Computed properties of MgZn2Se3 (P63mc)

MgZn2Se3 was modelled from MgCd2Se3 (P63mc; itself made from CdSe by substitution) by replacing Cd by Zn.

Method
We optimised the atoms and lattice with plane-wave r2SCAN in our DFT code, keeping the symmetry. We then ran G0W0@r2SCAN (VASP) on the result.

Computing times, on virtual CPUs of a shared AMD EPYC server
Method | k-points | One run
r2SCAN (our DFT code) | 6×6×1 | 38 s on 1 CPU
rSCAN (VASP) | 6×6×1 | not given
OFR2 (VASP) | 6×6×1 | not given
ωB97X (VASP) | 4×4×1 | not given
HSE06 (VASP) | 4×4×1 | not given
G0W0@r2SCAN (VASP) | 3×3×1 | not given
evGW0@PBEsol (VASP) | 3×3×1 | not given
One run is the wall time to compute the 12-atom cell from scratch, at fixed geometry with those k-points, plus any analysis of its bands, orbitals and charges, which differs between methods. Semilocal runs correct the energies, forces and stresses of HSE06 (VASP) for a coarse k-mesh, and a single run's time leaves them out.

The G0W0@r2SCAN gap is rough, as its basis and k-mesh aren't fully converged. For the thermal conductivity, force constants were fitted to randomly displaced supercells, with k-meshes of their own, for the phonons' Boltzmann equation with three-phonon, four-phonon and isotope scattering. The crystal is perfect, ordered and at its 0 K volume, and conduction and scattering by electrons are left out. With r2SCAN or PBEsol, half of about 90 measured crystals came within a fifth and nine in ten within a factor of 2, not counting the softest and most anharmonic, for which no value is given. A random alloy can conduct several times less than an ordered one, and tens of times less if its masses differ widely. A learned potential lacks long-range dipole forces, and is typically 10 to 25% from DFT.

Structure
The crystal is hexagonal, P63mc (No. 186), with a = 4.065 Å, c = 20.054 Å. Its sites are Mg 2b (1/3, 2/3, 0.0002); Se 2b (2/3, 1/3, 0.2920), 2b (1/3, 2/3, 0.1290), 2b (1/3, 2/3, 0.4539); Zn 2b (2/3, 1/3, 0.1694), 2b (1/3, 2/3, 0.3314).

Properties
Method | Band gap (eV) | Formation energy (eV/atom) | Volume per atom (Å³) | Mean lattice thermal conductivity at 300 K (W/(m K))
r2SCAN | 2.16 | −1.036 | 23.91 | 12.08
G0W0@r2SCAN | 2.99 | n/a | n/a | n/a

In r2SCAN the gap is direct; the valence edge is mainly Se p; the conduction edge is mainly Zn s and Se s. The self-consistent evGW0@PBEsol in the program VASP gives a band gap of 2.87 eV. ωB97X typically makes a semiconductor's gap 4.2 eV too wide. The hybrid ωB97X in the program VASP disagrees on the band gap, giving 7.06 eV.

Stability
At 0 K, r2SCAN finds no imaginary vibration at the zone centre.